Relaxed structures from a DFT study of Mg on Ga's site in GaP (F-43m)

They can include metastable forms and reference structures, such as a clean host or a free molecule. Learned potentials proposed many of the starting structures, and made any amorphous part.

A periodic cell (Ga26MgP27, charge -1), relaxed in r2SCAN:
54
Lattice="-8.178 0 8.178 0 8.178 8.178 -8.178 8.178 0" pbc="T T T"
P -4.088 4.094 4.088
P -6.816 6.818 4.079
P -9.543 9.546 4.082
Ga -8.18 8.182 5.444
Ga -5.455 5.465 5.453
Ga -10.899 10.909 5.455
P -6.811 4.086 6.812
P -9.54 6.813 6.815
P -4.079 6.816 6.816
P -12.272 9.546 6.812
P -6.813 9.541 6.815
P -9.539 12.279 6.816
Ga -8.179 5.445 8.179
Ga -10.911 8.181 8.176
Ga -5.444 8.181 8.18
Ga -13.633 10.906 8.198
Ga -8.179 10.913 8.178
Ga -10.908 13.63 8.203
Mg -8.173 16.33 8.184
P -9.545 4.085 9.546
P -12.276 6.818 9.541
P -6.814 6.813 9.542
P -9.541 9.541 9.543
P -4.082 9.545 9.545
P -12.27 12.261 9.537
P -6.815 12.279 9.54
P -14.962 9.584 9.572
P -9.592 14.952 9.59
Ga -10.901 5.466 10.901
Ga -13.635 8.211 10.898
Ga -8.177 8.18 10.912
Ga -16.334 10.906 10.901
Ga -10.909 10.908 10.91
Ga -5.457 10.909 10.899
Ga -13.628 13.624 10.906
Ga -8.204 13.631 10.906
Ga -10.909 16.339 10.909
P -9.54 6.817 12.278
P -12.264 9.533 12.269
P -6.811 9.544 12.274
P -14.996 12.262 12.265
P -9.534 12.26 12.273
P -12.267 14.992 12.268
Ga -10.897 8.21 13.639
Ga -13.623 10.907 13.624
Ga -8.2 10.901 13.637
Ga -16.331 13.632 13.627
Ga -10.906 13.623 13.627
Ga -13.625 16.339 13.625
P -14.943 14.953 14.943
P -9.567 9.577 14.969
P -12.261 12.26 14.999
Ga -10.898 10.902 16.334
Ga -13.626 13.631 16.329

A periodic cell (Ga26MgP27, charge +1), relaxed in r2SCAN:
54
Lattice="-8.178 0 8.178 0 8.178 8.178 -8.178 8.178 0" pbc="T T T"
Ga -5.338 5.439 0.109
Ga -5.486 8.063 2.585
Ga -5.411 2.74 2.745
Ga -0.211 3.038 3.026
P -6.826 6.77 4.047
P -4.024 4.095 4.095
P -9.481 9.497 4.084
Ga -2.899 8.224 5.35
Ga -5.457 5.429 5.43
Ga -13.51 8.291 5.448
Ga -10.775 10.988 5.441
Ga -10.89 5.452 5.451
Ga -8.105 8.152 5.462
Ga -5.469 10.91 5.471
P -6.83 4.042 6.769
P -9.489 6.791 6.797
P -4.134 6.799 6.805
P -6.806 9.547 6.835
P -12.075 9.581 6.773
P -9.507 12.337 6.91
Ga -5.482 2.579 8.041
Mg -0.649 7.995 7.999
Ga -2.906 5.349 8.229
Ga -8.112 5.452 8.155
Ga -10.797 8.175 8.175
Ga -5.446 8.182 8.189
Ga -8.136 10.926 8.215
Ga -2.769 10.919 8.156
P -14.868 8.854 8.852
P -9.503 4.083 9.498
P -12.453 12.135 9.545
P -12.094 6.78 9.572
P -6.815 6.828 9.551
P -4.077 9.544 9.552
P -9.509 9.568 9.563
P -6.78 12.287 9.579
P -9.769 14.785 9.675
Ga -5.476 5.476 10.92
Ga -8.142 8.222 10.922
Ga -2.768 8.161 10.926
Ga -10.959 10.89 10.879
Ga -8.223 13.587 10.918
Ga -10.798 5.45 10.969
P -12.437 9.543 12.137
P -9.592 12.242 12.242
P -9.518 6.902 12.322
P -6.781 9.571 12.29
P -12.285 14.993 12.305
P -14.998 12.436 12.444
Ga -8.229 10.916 13.578
Ga -8.189 5.695 13.856
P -9.767 9.668 14.782
P -12.286 12.301 14.993
P -14.675 15.321 15.33

A periodic cell (Ga63MgP64, charge -1), relaxed in r2SCAN:
128
Lattice="-10.904 0 10.904 0 10.904 10.904 -10.904 10.904 0" pbc="T T T"
P -4.089 4.09 4.088
P -6.816 6.817 4.088
P -9.543 9.543 4.082
P -12.267 12.267 4.083
Ga -8.183 8.184 5.448
Ga -10.905 10.904 5.446
Ga -13.626 13.627 5.448
Ga -5.452 -0.001 5.451
Ga -5.453 5.454 5.452
P -6.816 4.089 6.815
P -9.54 6.816 6.815
P -4.088 6.817 6.816
P -12.267 9.541 6.815
P -6.815 9.541 6.815
P -14.992 12.269 6.815
P -9.541 12.267 6.813
P -12.268 14.993 6.815
Ga -8.183 5.45 8.182
Ga -10.905 8.178 8.178
Ga -5.449 8.184 8.182
Ga -13.631 10.904 8.177
Ga -8.177 10.906 8.177
Ga -16.359 13.627 8.182
Ga -10.903 13.631 8.177
Ga -13.626 16.361 8.182
P -9.541 4.084 9.541
P -12.267 6.814 9.541
P -6.815 6.816 9.54
P -14.993 9.541 9.541
P -9.541 9.541 9.541
P -4.083 9.542 9.542
P -17.725 12.267 9.54
P -12.268 12.268 9.54
P -6.813 12.267 9.541
P -14.992 14.993 9.539
P -9.541 14.994 9.541
P -12.266 17.726 9.542
Ga -10.904 5.447 10.904
Ga -13.63 8.178 10.903
Ga -8.178 8.178 10.905
Ga -16.362 10.905 10.903
Ga -10.904 10.905 10.904
Ga -5.446 10.904 10.905
Ga -19.079 13.635 10.925
Ga -13.631 13.631 10.905
Ga -8.177 13.631 10.902
Ga -16.356 16.356 10.906
Ga -10.904 16.363 10.904
Ga -13.636 19.078 10.926
Mg -10.902 21.797 10.905
P -12.267 4.084 12.267
P -14.993 6.816 12.268
P -9.541 6.814 12.267
P -17.726 9.542 12.266
P -12.267 9.541 12.267
P -6.815 9.541 12.267
P -20.396 12.321 12.315
P -14.995 12.267 12.267
P -9.541 12.268 12.267
P -4.084 12.267 12.267
P -17.709 15.003 12.265
P -12.267 14.994 12.267
P -6.816 14.993 12.268
P -15.005 17.707 12.266
P -9.542 17.726 12.266
P -12.324 20.392 12.323
Ga -13.626 5.45 13.625
Ga -16.36 8.184 13.625
Ga -10.903 8.178 13.63
Ga -19.081 10.929 13.631
Ga -13.631 10.906 13.631
Ga -8.178 10.904 13.63
Ga -21.787 13.635 13.633
Ga -16.359 13.631 13.632
Ga -10.906 13.631 13.631
Ga -5.449 13.627 13.625
Ga -19.081 16.354 13.631
Ga -13.632 16.358 13.632
Ga -8.183 16.361 13.625
Ga -16.355 19.081 13.631
Ga -10.927 19.079 13.634
Ga -13.637 21.787 13.636
P -12.268 6.816 14.993
P -14.993 9.54 14.993
P -9.541 9.541 14.993
P -17.71 12.265 15.002
P -12.267 12.267 14.995
P -6.816 12.269 14.992
P -20.447 15.003 15.002
P -14.993 14.992 14.994
P -9.54 14.993 14.992
P -17.719 17.718 14.992
P -12.266 17.707 15.004
P -15.005 20.445 15.005
Ga -13.625 8.184 16.36
Ga -16.356 10.909 16.356
Ga -10.904 10.904 16.362
Ga -19.08 13.632 16.353
Ga -13.632 13.632 16.359
Ga -8.182 13.627 16.359
Ga -21.805 16.356 16.355
Ga -16.356 16.357 16.356
Ga -10.907 16.356 16.356
Ga -19.081 19.08 16.357
Ga -13.631 19.08 16.354
P -12.266 9.542 17.726
P -15.002 12.264 17.71
P -9.541 12.267 17.724
P -17.718 14.992 17.718
P -12.264 15.002 17.71
P -20.446 17.707 17.707
P -14.992 17.718 17.719
P -17.707 20.445 17.707
Ga -13.631 10.929 19.081
Ga -16.353 13.632 19.08
Ga -10.926 13.633 19.08
Ga -19.08 16.358 19.08
Ga -13.631 16.353 19.08
Ga -21.785 19.078 19.076
Ga -16.357 19.08 19.08
Ga -19.076 21.787 19.075
P -12.315 12.318 20.398
P -15.002 15.002 20.447
P -17.707 17.707 20.446
P -20.389 20.392 20.388
Ga -13.633 13.634 21.786
Ga -16.356 16.356 21.805
Ga -19.077 19.078 21.785

A periodic cell (Ga26MgP27, charge -1), relaxed in HSE06:
54
Lattice="-8.178 0 8.178 0 8.178 8.178 -8.178 8.178 0" pbc="T T T"
P -4.088 4.094 4.088
P -6.816 6.818 4.079
P -9.543 9.546 4.082
Ga -8.18 8.182 5.444
Ga -5.455 5.465 5.453
Ga -10.899 10.909 5.455
P -6.811 4.086 6.812
P -9.54 6.813 6.815
P -4.079 6.816 6.816
P -12.272 9.546 6.812
P -6.813 9.541 6.815
P -9.539 12.279 6.816
Ga -8.179 5.445 8.179
Ga -10.911 8.181 8.176
Ga -5.444 8.181 8.18
Ga -13.633 10.906 8.198
Ga -8.179 10.913 8.178
Ga -10.908 13.63 8.203
Mg -8.173 16.33 8.184
P -9.545 4.085 9.546
P -12.276 6.818 9.541
P -6.814 6.813 9.542
P -9.541 9.541 9.543
P -4.082 9.545 9.545
P -12.27 12.261 9.537
P -6.815 12.279 9.54
P -14.962 9.584 9.572
P -9.592 14.952 9.59
Ga -10.901 5.466 10.901
Ga -13.635 8.211 10.898
Ga -8.177 8.18 10.912
Ga -16.334 10.906 10.901
Ga -10.909 10.908 10.91
Ga -5.457 10.909 10.899
Ga -13.628 13.624 10.906
Ga -8.204 13.631 10.906
Ga -10.909 16.339 10.909
P -9.54 6.817 12.278
P -12.264 9.533 12.269
P -6.811 9.544 12.274
P -14.996 12.262 12.265
P -9.534 12.26 12.273
P -12.267 14.992 12.268
Ga -10.897 8.21 13.639
Ga -13.623 10.907 13.624
Ga -8.2 10.901 13.637
Ga -16.331 13.632 13.627
Ga -10.906 13.623 13.627
Ga -13.625 16.339 13.625
P -14.943 14.953 14.943
P -9.567 9.577 14.969
P -12.261 12.26 14.999
Ga -10.898 10.902 16.334
Ga -13.626 13.631 16.329

A periodic cell (Ga26MgP27, net moment 1 μB), relaxed in HSE06:
54
Lattice="-8.178 0 8.178 0 8.178 8.178 -8.178 8.178 0" pbc="T T T"
P -4.099 4.09 4.087
P -6.822 6.814 4.083
P -9.548 9.542 4.086
Ga -2.735 2.735 5.449
Ga -8.187 8.182 5.445
Ga -10.909 5.456 5.454
Ga -5.466 5.461 5.453
P -6.823 4.081 6.815
P -9.549 6.816 6.817
P -4.097 6.812 6.813
P -12.278 9.541 6.813
P -6.825 9.539 6.812
P -9.549 12.267 6.812
Ga -5.467 2.73 8.197
Ga -2.749 5.449 8.187
Ga -8.187 5.451 8.176
Ga -10.918 8.185 8.179
Ga -5.457 8.184 8.175
Ga -8.187 10.913 8.177
Mg -8.185 16.324 8.179
P -9.55 4.082 9.54
P -12.278 6.812 9.54
P -6.825 6.814 9.538
P -9.549 9.54 9.541
P -4.096 9.542 9.538
P -12.283 12.256 9.54
P -6.825 12.269 9.541
P -14.965 9.572 9.577
P -9.62 14.916 9.607
Ga -8.166 2.731 10.895
Ga -10.91 5.461 10.899
Ga -5.465 5.456 10.9
Ga -13.638 8.208 10.901
Ga -8.188 8.183 10.908
Ga -2.74 8.188 10.906
Ga -10.919 10.908 10.909
Ga -5.463 10.913 10.901
Ga -8.202 13.628 10.917
P -9.551 6.813 12.268
P -12.274 9.53 12.269
P -6.826 9.543 12.268
P -15.001 12.254 12.26
P -9.55 12.254 12.274
P -12.275 14.985 12.266
Ga -8.174 5.449 13.613
Ga -10.911 8.206 13.632
Ga -5.459 8.187 13.623
Ga -13.633 10.908 13.625
Ga -8.209 10.908 13.638
P -14.934 14.916 14.923
P -9.585 9.57 14.957
P -12.266 12.255 14.992
Ga -10.905 10.907 16.334
Ga -13.625 13.626 16.342

A periodic cell (Ga26MgP27, charge +1), relaxed in HSE06:
54
Lattice="-8.178 0 8.178 0 8.178 8.178 -8.178 8.178 0" pbc="T T T"
Ga -5.334 5.439 0.104
Ga -5.419 2.737 2.741
Ga -0.213 3.049 3.039
P -6.817 6.778 4.043
P -4.032 4.093 4.094
P -9.485 9.496 4.076
Ga -2.905 8.224 5.349
Ga -10.886 5.447 5.445
Ga -5.458 5.43 5.433
Ga -10.769 10.992 5.439
Ga -8.102 8.155 5.457
Ga -13.506 8.281 5.451
Ga -5.472 10.902 5.469
P -6.821 4.043 6.781
P -9.488 6.791 6.792
P -4.132 6.803 6.806
P -12.068 9.586 6.762
P -6.811 9.55 6.838
P -9.503 12.353 6.907
Ga -5.477 2.565 8.037
Mg -0.649 8.032 8.034
Ga -2.909 5.351 8.227
Ga -8.113 5.452 8.158
Ga -10.799 8.172 8.171
Ga -5.451 8.177 8.189
Ga -8.141 10.931 8.215
Ga -2.773 10.913 8.151
P -14.881 8.854 8.858
P -9.503 4.076 9.495
P -4.085 9.544 9.545
P -12.457 12.127 9.538
P -12.083 6.769 9.575
P -6.822 6.83 9.556
P -9.515 9.569 9.562
P -6.78 12.29 9.574
P -9.767 14.786 9.671
Ga -13.657 8.052 10.748
Ga -5.482 5.467 10.911
Ga -8.147 8.222 10.926
Ga -2.777 8.158 10.919
Ga -10.963 10.89 10.881
Ga -8.216 13.59 10.918
Ga -10.792 5.442 10.973
P -12.445 9.539 12.127
P -9.584 12.236 12.24
P -9.516 6.902 12.331
P -6.778 9.564 12.293
P -12.289 14.983 12.298
P -14.999 12.445 12.456
Ga -8.217 10.916 13.585
Ga -8.185 5.702 13.859
P -9.763 9.665 14.778
P -12.286 12.299 14.984
P -14.671 15.346 15.357

A periodic cell (Ga26MgP27, charge -1), relaxed in DD-RSH-CAM:
54
Lattice="-8.178 0 8.178 0 8.178 8.178 -8.178 8.178 0" pbc="T T T"
P -4.088 4.094 4.088
P -6.816 6.818 4.079
P -9.543 9.546 4.082
Ga -8.18 8.182 5.444
Ga -5.455 5.465 5.453
Ga -10.899 10.909 5.455
P -6.811 4.086 6.812
P -9.54 6.813 6.815
P -4.079 6.816 6.816
P -12.272 9.546 6.812
P -6.813 9.541 6.815
P -9.539 12.279 6.816
Ga -8.179 5.445 8.179
Ga -10.911 8.181 8.176
Ga -5.444 8.181 8.18
Ga -13.633 10.906 8.198
Ga -8.179 10.913 8.178
Ga -10.908 13.63 8.203
Mg -8.173 16.33 8.184
P -9.545 4.085 9.546
P -12.276 6.818 9.541
P -6.814 6.813 9.542
P -9.541 9.541 9.543
P -4.082 9.545 9.545
P -12.27 12.261 9.537
P -6.815 12.279 9.54
P -14.962 9.584 9.572
P -9.592 14.952 9.59
Ga -10.901 5.466 10.901
Ga -13.635 8.211 10.898
Ga -8.177 8.18 10.912
Ga -16.334 10.906 10.901
Ga -10.909 10.908 10.91
Ga -5.457 10.909 10.899
Ga -13.628 13.624 10.906
Ga -8.204 13.631 10.906
Ga -10.909 16.339 10.909
P -9.54 6.817 12.278
P -12.264 9.533 12.269
P -6.811 9.544 12.274
P -14.996 12.262 12.265
P -9.534 12.26 12.273
P -12.267 14.992 12.268
Ga -10.897 8.21 13.639
Ga -13.623 10.907 13.624
Ga -8.2 10.901 13.637
Ga -16.331 13.632 13.627
Ga -10.906 13.623 13.627
Ga -13.625 16.339 13.625
P -14.943 14.953 14.943
P -9.567 9.577 14.969
P -12.261 12.26 14.999
Ga -10.898 10.902 16.334
Ga -13.626 13.631 16.329

A periodic cell (Ga26MgP27, net moment 1 μB), relaxed in DD-RSH-CAM:
54
Lattice="-8.178 0 8.178 0 8.178 8.178 -8.178 8.178 0" pbc="T T T"
P -4.098 4.09 4.087
P -6.823 6.813 4.082
P -9.548 9.54 4.082
Ga -2.733 2.733 5.45
Ga -8.186 8.184 5.445
Ga -5.465 5.465 5.453
P -6.821 4.081 6.812
P -9.546 6.812 6.815
P -4.092 6.812 6.813
P -12.28 9.543 6.816
P -6.822 9.539 6.814
P -9.552 12.27 6.813
Ga -5.47 2.729 8.197
Ga -8.186 5.449 8.177
Ga -2.75 5.449 8.192
Ga -10.918 8.183 8.176
Ga -5.455 8.183 8.177
Ga -8.189 10.915 8.176
Mg -8.182 16.311 8.178
P -9.551 4.08 9.542
P -12.282 6.814 9.541
P -6.825 6.814 9.54
P -9.552 9.539 9.541
P -4.096 9.544 9.539
P -12.285 12.251 9.54
P -6.826 12.272 9.538
P -14.972 9.563 9.566
P -9.615 14.926 9.601
Ga -8.164 2.727 10.892
Ga -10.911 5.465 10.899
Ga -5.462 5.456 10.901
Ga -13.642 8.211 10.9
Ga -8.189 8.184 10.909
Ga -2.741 8.184 10.905
Ga -10.918 10.911 10.911
Ga -5.466 10.914 10.9
Ga -8.205 13.63 10.914
P -9.551 6.812 12.273
P -12.274 9.529 12.268
P -6.826 9.543 12.27
P -15.003 12.254 12.257
P -9.547 12.255 12.277
P -12.276 14.99 12.266
Ga -8.172 5.45 13.616
Ga -10.908 8.21 13.635
Ga -5.458 8.185 13.624
Ga -13.633 10.91 13.624
Ga -8.211 10.905 13.64
Ga -10.913 13.635 13.63
P -14.939 14.926 14.926
P -9.574 9.561 14.969
P -12.267 12.254 14.995
Ga -10.904 10.906 16.333
Ga -13.628 13.63 16.338

A periodic cell (Ga26MgP27, charge +1), relaxed in DD-RSH-CAM:
54
Lattice="-8.178 0 8.178 0 8.178 8.178 -8.178 8.178 0" pbc="T T T"
Ga -5.337 5.444 0.107
Ga -5.49 8.055 2.567
Ga -5.416 2.737 2.742
Ga -0.19 3.036 3.025
P -6.817 6.776 4.045
P -4.026 4.092 4.093
P -9.476 9.491 4.072
Ga -2.91 8.221 5.342
Ga -10.885 5.448 5.445
Ga -5.454 5.428 5.431
Ga -10.759 10.993 5.436
Ga -8.099 8.152 5.46
Ga -13.508 8.284 5.456
Ga -5.471 10.903 5.47
P -6.821 4.045 6.778
P -9.489 6.792 6.792
P -4.131 6.802 6.806
P -12.064 9.59 6.765
P -6.809 9.551 6.839
P -9.497 12.356 6.907
Ga -5.487 2.561 8.039
Mg -0.665 8.024 8.026
Ga -2.914 5.343 8.225
Ga -8.111 5.452 8.157
Ga -10.799 8.173 8.173
Ga -5.449 8.177 8.19
Ga -8.139 10.932 8.216
Ga -2.772 10.913 8.15
P -14.909 8.858 8.861
P -9.496 4.071 9.492
P -4.082 9.545 9.546
P -12.466 12.123 9.54
P -12.082 6.773 9.579
P -6.821 6.831 9.556
P -9.513 9.571 9.563
P -6.779 12.291 9.576
P -9.768 14.782 9.667
Ga -5.481 5.468 10.913
Ga -8.146 8.223 10.927
Ga -2.775 8.158 10.919
Ga -10.964 10.89 10.88
Ga -8.216 13.59 10.918
Ga -10.783 5.439 10.973
P -12.452 9.541 12.123
P -9.587 12.236 12.239
P -9.511 6.901 12.334
P -6.777 9.565 12.294
P -12.29 14.984 12.301
P -14.998 12.45 12.461
Ga -8.217 10.915 13.585
Ga -8.175 5.714 13.87
P -9.766 9.661 14.774
P -12.288 12.303 14.985
P -14.683 15.354 15.364
